Relaxed structures: NdAlO3

In NdAlO3, every Nd atom was replaced by Y or La. Each began in the structure of NdAlO3, and the atoms and the lattice relaxed within its symmetry.

NdAlO3 (R-3c), spin-polarized, relaxed in PBE (VASP):
{"group": "R-3c", "cell": {"a": 5.359, "c": 13.005}, "sites": [["Al", "6b", 0, 0, 0], ["Nd", "6a", 0, 0, 0.25], ["O", "18e", 0, 0.4477, 0.25]]}

YAlO3 (R-3c), relaxed in PBE (VASP):
{"group": "R-3c", "cell": {"a": 5.305, "c": 12.751}, "sites": [["Al", "6b", 0, 0, 0], ["O", "18e", 0, 0.4233, 0.25], ["Y", "6a", 0, 0, 0.25]]}

LaAlO3 (R-3c), relaxed in PBE (VASP):
{"group": "R-3c", "cell": {"a": 5.411, "c": 13.187}, "sites": [["Al", "6b", 0, 0, 0], ["La", "6a", 0, 0, 0.25], ["O", "18e", 0, 0.4608, 0.25]]}
